Fe2Pt3Ni3 (P-4m2)

The starting structure is that of Ni3Fe (Pm-3m), with half of the Ni replaced by Pt in one ordered arrangement.

Method
PBE: plane-wave DFT (VASP), gave the structure
PET-OMat-S: machine-learned potential, relaxed for itself
r2SCAN: meta-GGA DFT (VASP), at the PBE geometry

Computing times, on virtual CPUs of a shared server
Method | k-points | One run
PBE (VASP) | 9×9×5 | 2.9 min on 2 CPUs
r2SCAN (VASP) | 9×9×5 | 5.1 min on 6 CPUs
PET-OMat-S | n/a | under 1 s on 1 CPU
One run is the wall time to compute the 8-atom cell from scratch, at fixed geometry with those k-points, plus any analysis of its bands, orbitals and charges, which differs between methods.

The density of states is a broadened average over interpolated bands, and can be 20% or more from the value at the Fermi level itself. The spins were started parallel, and another order may lie lower.

Structure
The crystal is tetragonal (P-4m2). Its primitive cell in fractional coordinates:
a, b, c = 3.728, 3.728, 7.562 Å; α, β, γ = 90°, 90°, 90°
Fe 0 0 0
Fe 0 0 0.5
Ni 0.5 0.5 0
Ni 0 0.5 0.2415
Ni 0.5 0 0.7585
Pt 0.5 0 0.2377
Pt 0.5 0.5 0.5
Pt 0 0.5 0.7623

Properties
Property | PBE | PET-OMat-S | r2SCAN
Formation energy (eV/atom) | −0.177 | −0.189 | n/a
Spin moment per atom (μB) | 1.18 | n/a | 1.29
Volume per atom (Å³) | 13.14 | 13.00 | n/a
Bulk modulus (GPa) | n/a | 85 | n/a
Density of states at E_F (states/eV per atom) | 0.86 | n/a | 0.60

It has no band gap in PBE, and the states at the Fermi level are mainly Ni d, Fe d and Pt d. The force field EAM disagrees on the bulk modulus, giving 195 GPa. Local-orbital PBE in the program CP2K has no result, as it didn't converge within the allowed steps.

Stability
At 0 K, PET-OMat-S finds no imaginary vibration in a supercell of 32 atoms.